Relaxed structures: PtCoO2

In PtCoO2, one Co atom in 7 was replaced by Mg, P or Pb. All runs used one cell of 28 atoms, in which the atoms and the lattice relaxed.

Mg substituting for Co in PtCoO2 (R-3m), 1 in 7, relaxed in r2SCAN:
{"group": "R-3", "cell": {"a": 7.474, "c": 17.9}, "sites": [["Co", "18f", 0.0467, 0.8099, 0.6665], ["Mg", "3a", 0, 0, 0], ["O", "6c", 0, 0, 0.388], ["O", "18f", 0.0468, 0.8093, 0.2791], ["O", "18f", 0.0492, 0.8005, 0.0558], ["Pt", "3b", 0, 0, 0.5], ["Pt", "18f", 0.0469, 0.8039, 0.1669]]}

Mg substituting for Co in PtCoO2 (R-3m), 1 in 7, relaxed in PBEsol:
{"group": "R-3", "cell": {"a": 7.444, "c": 17.82}, "sites": [["Co", "18f", 0.0466, 0.2366, 0.6665], ["Mg", "3a", 0, 0, 0], ["O", "6c", 0, 0, 0.388], ["O", "18f", 0.047, 0.2375, 0.2791], ["O", "18f", 0.0493, 0.2494, 0.0561], ["Pt", "3b", 0, 0, 0.5], ["Pt", "18f", 0.0471, 0.2432, 0.1671]]}

Mg substituting for Co in PtCoO2 (R-3m), 1 in 7, relaxed in HSE06:
{"group": "R-3", "cell": {"a": 7.472, "c": 17.787}, "sites": [["Co", "18f", 0.0465, 0.8098, 0.6665], ["Mg", "3a", 0, 0, 0], ["O", "6c", 0, 0, 0.388], ["O", "18f", 0.0466, 0.8092, 0.2792], ["O", "18f", 0.0495, 0.7997, 0.0557], ["Pt", "3b", 0, 0, 0.5], ["Pt", "18f", 0.047, 0.8041, 0.1669]]}

P substituting for Co in PtCoO2 (R-3m), 1 in 7, spin-polarized, relaxed in r2SCAN:
{"group": "R-3", "cell": {"a": 7.48, "c": 17.832}, "sites": [["Co", "18f", 0.0482, 0.2396, 0.6668], ["O", "6c", 0, 0, 0.3874], ["O", "18f", 0.0445, 0.2135, 0.0527], ["O", "18f", 0.0478, 0.2387, 0.2795], ["P", "3a", 0, 0, 0], ["Pt", "3b", 0, 0, 0.5], ["Pt", "18f", 0.0494, 0.2338, 0.1683]]}

P substituting for Co in PtCoO2 (R-3m), 1 in 7, spin-polarized, relaxed in PBEsol:
{"group": "R-3", "cell": {"a": 7.444, "c": 17.749}, "sites": [["Co", "18f", 0.0481, 0.2393, 0.6668], ["O", "6c", 0, 0, 0.3873], ["O", "18f", 0.0443, 0.2159, 0.0531], ["O", "18f", 0.048, 0.2387, 0.2795], ["P", "3a", 0, 0, 0], ["Pt", "3b", 0, 0, 0.5], ["Pt", "18f", 0.0494, 0.2342, 0.1685]]}

P substituting for Co in PtCoO2 (R-3m), 1 in 7, spin-polarized, relaxed in HSE06:
{"group": "R-3", "cell": {"a": 7.488, "c": 17.683}, "sites": [["Co", "18f", 0.0474, 0.2405, 0.6668], ["O", "6c", 0, 0, 0.3875], ["O", "18f", 0.0474, 0.2375, 0.2799], ["O", "18f", 0.0474, 0.2129, 0.0528], ["P", "3a", 0, 0, 0], ["Pt", "3b", 0, 0, 0.5], ["Pt", "18f", 0.0505, 0.2333, 0.1682]]}

Pb substituting for Co in PtCoO2 (R-3m), 1 in 7, relaxed in r2SCAN:
{"group": "R-3", "cell": {"a": 7.663, "c": 17.963}, "sites": [["Co", "18f", 0.0407, 0.2287, 0.6665], ["O", "6c", 0, 0, 0.3878], ["O", "18f", 0.0456, 0.2365, 0.2797], ["O", "18f", 0.0531, 0.2684, 0.0571], ["Pb", "3a", 0, 0, 0], ["Pt", "3b", 0, 0, 0.5], ["Pt", "18f", 0.0472, 0.2465, 0.1687]]}

Pb substituting for Co in PtCoO2 (R-3m), 1 in 7, relaxed in PBEsol:
{"group": "R-3", "cell": {"a": 7.635, "c": 17.872}, "sites": [["Co", "18f", 0.0404, 0.8121, 0.6665], ["O", "6c", 0, 0, 0.388], ["O", "18f", 0.0455, 0.809, 0.2794], ["O", "18f", 0.0538, 0.7814, 0.0574], ["Pb", "3a", 0, 0, 0], ["Pt", "3b", 0, 0, 0.5], ["Pt", "18f", 0.0473, 0.7997, 0.1687]]}

Pb substituting for Co in PtCoO2 (R-3m), 1 in 7, relaxed in HSE06:
{"group": "R-3", "cell": {"a": 7.657, "c": 17.816}, "sites": [["Co", "18f", 0.041, 0.229, 0.6665], ["O", "6c", 0, 0, 0.3874], ["O", "18f", 0.046, 0.2365, 0.2802], ["O", "18f", 0.0525, 0.2652, 0.0562], ["Pb", "3a", 0, 0, 0], ["Pt", "3b", 0, 0, 0.5], ["Pt", "18f", 0.0472, 0.2455, 0.1685]]}
